Relaxed structures: Ta3ZnN

In Ta3ZnN, every Zn atom was replaced by Mg, Ca, Cd or Hg. Each began in the structure of Ta3ZnN, and the atoms and the lattice relaxed within its symmetry.

Ta3MgN (Cmcm), relaxed in PBEsol:
{"group": "Cmcm", "cell": {"a": 2.96, "b": 11.248, "c": 9.191}, "sites": [["Mg", "4c", 0, 0.2462, 0.25], ["N", "4a", 0, 0, 0], ["Ta", "4c", 0, 0.0169, 0.75], ["Ta", "8f", 0, 0.37, 0.5091]]}

Ta3CaN (Cmcm), relaxed in PBEsol:
{"group": "Cmcm", "cell": {"a": 2.96, "b": 11.925, "c": 9.423}, "sites": [["Ca", "4c", 0, 0.2512, 0.25], ["N", "4a", 0, 0, 0], ["Ta", "4c", 0, 0.0019, 0.75], ["Ta", "8f", 0, 0.3777, 0.5017]]}

Ta3CdN (Cmcm), relaxed in PBEsol:
{"group": "Cmcm", "cell": {"a": 2.999, "b": 11.2, "c": 9.121}, "sites": [["Cd", "4c", 0, 0.2461, 0.25], ["N", "4a", 0, 0, 0], ["Ta", "4c", 0, 0.0203, 0.75], ["Ta", "8f", 0, 0.3718, 0.5149]]}

Ta3HgN (Cmcm), relaxed in PBEsol:
{"group": "Cmcm", "cell": {"a": 3.061, "b": 11.107, "c": 8.993}, "sites": [["Hg", "4c", 0, 0.2484, 0.25], ["N", "4a", 0, 0, 0], ["Ta", "4c", 0, 0.0221, 0.75], ["Ta", "8f", 0, 0.3732, 0.5213]]}

Ta3HgN (Cmcm), held on the lattice of Ta3ZnN, relaxed in r2SCAN:
{"group": "Cmcm", "cell": {"a": 3.165, "b": 10.76, "c": 8.309}, "sites": [["Hg", "4c", 0, 0.2473, 0.25], ["N", "4a", 0, 0, 0], ["Ta", "4c", 0, 0.0354, 0.75], ["Ta", "8f", 0, 0.3741, 0.5315]]}

Ta3HgN (Cmcm), held on the lattice of Ta3ZnN, relaxed in PBEsol:
{"group": "Cmcm", "cell": {"a": 3.172, "b": 10.625, "c": 8.291}, "sites": [["Hg", "4c", 0, 0.2483, 0.25], ["N", "4a", 0, 0, 0], ["Ta", "4c", 0, 0.035, 0.75], ["Ta", "8f", 0, 0.374, 0.5329]]}
